Co3AlFe2 (P-3m1)

Co3AlFe2 was derived from CoFe (Pm-3m) by replacing 33.3% of the Fe by Al in an ordered pattern.

Structure relaxed by PBEsol in the program GPAW. Also run on that structure: MS2 (VASP). Relaxed separately: the machine-learned potential PET-OMat-S.

Computing times, on virtual CPUs of a shared server
Method | k-points | One run
PBEsol (GPAW) | 12×12×8 | 4.7 min on 8 CPUs
MS2 (VASP) | 12×12×8 | not given
PET-OMat-S | n/a | under 1 s on 1 CPU
One run is the wall time to compute the 6-atom cell from scratch, at fixed geometry with those k-points, plus any analysis of its bands, orbitals and charges, which differs between methods.

The density of states is a broadened average over interpolated bands, and can be 20% or more from the value at the Fermi level itself. The spins were started parallel, and another order may lie lower.

{"space_group": "P-3m1 (No. 164)", "abc_angstrom": [3.982, 3.982, 4.899], "angles": [90, 90, 120], "sites": [["Al", "1a", 0, 0, 0], ["Fe", "2d", 0.6667, 0.3333, 0.3291], ["Co", "2d", 0.3333, 0.6667, 0.1741], ["Co", "1b", 0, 0, 0.5]]}

Property | PBEsol | PET-OMat-S | MS2
Formation energy (eV/atom) | −0.235 | −0.250 | n/a
Spin moment per atom (μB) | 1.61 | n/a | 1.67
Volume per atom (Å³) | 11.21 | 11.58 | n/a
Bulk modulus (GPa) | n/a | 186 | n/a
Density of states within 0.4 eV of E_F (states/eV per atom) | 0.53 | n/a | 0.27

It has no band gap in PBEsol, and the states at the Fermi level are mainly Co d and Fe d.

At 0 K, PET-OMat-S finds no imaginary vibration in a supercell of 48 atoms. Its PBEsol energy of mixing from CoFe and CoAl in the Pm-3m structure is −11 meV/atom.